Computed properties of Cd2Sn2HgTe5 (P-1)

Cd2Sn2HgTe5 was built from Cd2Sn2HgSe5 (C2/m; itself made from CdSe by substitution) by replacing Se by Te, then rearranging the Sn and Hg atoms into a pattern of space group P-1.

Method
PBEsol: plane-wave DFT, gave the structure
HSE06: hybrid DFT, at the PBEsol geometry
PET-OMAD-S: machine-learned potential, relaxed for itself

Computing times, on virtual CPUs of a shared AMD EPYC server
Method | k-points | One run
PBEsol | 5×5×3 | 4.7 min on 2 CPUs
r2SCAN | 5×5×3 | 67 s on 6 CPUs
HSE06 | 5×5×3 | 2 min on 16 CPUs
PET-OMAD-S | n/a | under 1 s on 1 CPU
One run is the wall time to compute the 20-atom cell from scratch, at fixed geometry with those k-points, plus any analysis of its bands, orbitals and charges, which differs between methods.

HSE06 tends to make a metal's bands too wide and its moments too large, so a GGA is often nearer to measurement. The density of states is a broadened average over interpolated bands, and can be 20% or more from the value at the Fermi level itself. The k-mesh alone can make changes of about 3% in the density of states, so its trend here is hardly resolved.

Properties
Property | PBEsol | HSE06 | PET-OMAD-S
Formation energy (eV/atom) | −0.246 | n/a | −0.246
Volume per atom (Å³) | 28.41 | n/a | 28.33
Bulk modulus (GPa) | n/a | n/a | 50
Density of states within 0.4 eV of E_F (states/eV per atom) | 0.28 | 0.21 | n/a

It has no band gap in PBEsol. It has none in HSE06 either.

Stability
At 0 K, PET-OMAD-S finds no imaginary vibration in a supercell of 80 atoms.

Structure
data_Cd2Sn2HgTe5
_symmetry_space_group_name_H-M 'P-1'
_symmetry_Int_Tables_number 2
_cell_length_a 7.472
_cell_length_b 7.484
_cell_length_c 11.405
_cell_angle_alpha 109.12
_cell_angle_beta 102.73
_cell_angle_gamma 99.46
loop_
_atom_site_label
_atom_site_fract_x
_atom_site_fract_y
_atom_site_fract_z
Te1 0 0 0
Te2 0.5 0 0.5
Te3 0.3097 0.5949 0.0978
Te4 0.1944 0.4005 0.4053
Te5 0.1017 0.1944 0.6967
Te6 0.6023 0.1977 0.199
Cd1 0.3483 0.1911 0.948
Cd2 0.8473 0.2012 0.4508
Sn1 0.0494 0.5934 0.8468
Hg1 0.5427 0.598 0.3517
Sn2 0.2463 0.9964 0.2511